Relaxed structures: Yb2SO

Biaxial strain was applied to Yb2SO in the (001) plane. Positive strain is tensile. The atoms and the rest of the lattice relaxed, so that the only stress is the imposed one.

Yb2SO (P4/mmm), -2% biaxial strain in the (001) plane, relaxed in PBE (doubtful):
{"group": "P4/mmm", "cell": {"a": 3.631, "c": 5.299}, "sites": [["O", "1d", 0.5, 0.5, 0.5], ["S", "1a", 0, 0, 0], ["Yb", "1b", 0, 0, 0.5], ["Yb", "1c", 0.5, 0.5, 0]]}

Yb2SO (P4/mmm), -1% biaxial strain in the (001) plane, relaxed in PBE (doubtful):
{"group": "P4/mmm", "cell": {"a": 3.668, "c": 5.286}, "sites": [["O", "1d", 0.5, 0.5, 0.5], ["S", "1a", 0, 0, 0], ["Yb", "1b", 0, 0, 0.5], ["Yb", "1c", 0.5, 0.5, 0]]}

Yb2SO (P4/mmm), +1% biaxial strain in the (001) plane, relaxed in PBE (doubtful):
{"group": "P4/mmm", "cell": {"a": 3.742, "c": 5.26}, "sites": [["O", "1d", 0.5, 0.5, 0.5], ["S", "1a", 0, 0, 0], ["Yb", "1b", 0, 0, 0.5], ["Yb", "1c", 0.5, 0.5, 0]]}

Yb2SO (P4/mmm), +2% biaxial strain in the (001) plane, relaxed in PBE (doubtful):
{"group": "P4/mmm", "cell": {"a": 3.779, "c": 5.247}, "sites": [["O", "1d", 0.5, 0.5, 0.5], ["S", "1a", 0, 0, 0], ["Yb", "1b", 0, 0, 0.5], ["Yb", "1c", 0.5, 0.5, 0]]}

Yb2SO (P4/mmm), +2% biaxial strain in the (001) plane, other dimensions held, relaxed in PBE (doubtful):
{"group": "P4/mmm", "cell": {"a": 3.779, "c": 5.273}, "sites": [["O", "1d", 0.5, 0.5, 0.5], ["S", "1a", 0, 0, 0], ["Yb", "1b", 0, 0, 0.5], ["Yb", "1c", 0.5, 0.5, 0]]}
